Relaxed structures: PdNi2

Films of PdNi2 with (010) faces were cut to different thicknesses. Each has the bulk's composition, and bare surfaces. The in-plane lattice was held at the bulk's, and all atoms relaxed.

The (010) surface of PdNi2 (Immm), 3.5 Å film, spin-polarized, relaxed in PBEsol (VASP):
6
Lattice="7.7764 0 0 0 2.6048 0 0 0 14.7615" pbc="T T F"
Pd 3.888 1.302 6.373
Ni 1.264 1.302 6.661
Ni 6.512 1.302 6.661
Ni 2.624 0 8.1
Ni 5.152 0 8.1
Pd 0 0 8.388

The (010) surface of PdNi2 (Immm), 5.3 Å film, spin-polarized, relaxed in PBEsol (VASP):
9
Lattice="7.7764 0 0 0 2.6048 0 0 0 16.523" pbc="T T F"
Pd 3.888 1.302 6.463
Ni 1.353 1.302 6.611
Ni 6.423 1.302 6.611
Pd 0 0 8.261
Ni 2.603 0 8.261
Ni 5.174 0 8.261
Ni 1.353 1.302 9.912
Ni 6.423 1.302 9.912
Pd 3.888 1.302 10.06

The (010) surface of PdNi2 (Immm), 7.0 Å film, spin-polarized, relaxed in PBEsol (VASP):
12
Lattice="7.7764 0 0 0 2.6048 0 0 0 18.2845" pbc="T T F"
Pd 3.888 1.302 6.487
Ni 1.334 1.302 6.584
Ni 6.443 1.302 6.584
Ni 2.552 0 8.241
Ni 5.225 0 8.241
Pd 0 0 8.267
Ni 1.336 1.302 10.043
Pd 3.888 1.302 10.017
Ni 6.44 1.302 10.043
Ni 2.554 0 11.701
Ni 5.222 0 11.701
Pd 0 0 11.797

The (010) surface of PdNi2 (Immm), 8.8 Å film, spin-polarized, relaxed in PBEsol (VASP):
15
Lattice="7.7764 0 0 0 2.6048 0 0 0 20.046" pbc="T T F"
Pd 3.888 1.302 6.451
Ni 1.321 1.302 6.601
Ni 6.456 1.302 6.601
Ni 2.575 0 8.222
Ni 5.201 0 8.222
Pd 0 0 8.301
Ni 1.389 1.302 10.023
Pd 3.888 1.302 10.023
Ni 6.387 1.302 10.023
Pd 0 0 11.745
Ni 2.575 0 11.824
Ni 5.201 0 11.824
Ni 1.321 1.302 13.444
Ni 6.456 1.302 13.444
Pd 3.888 1.302 13.595
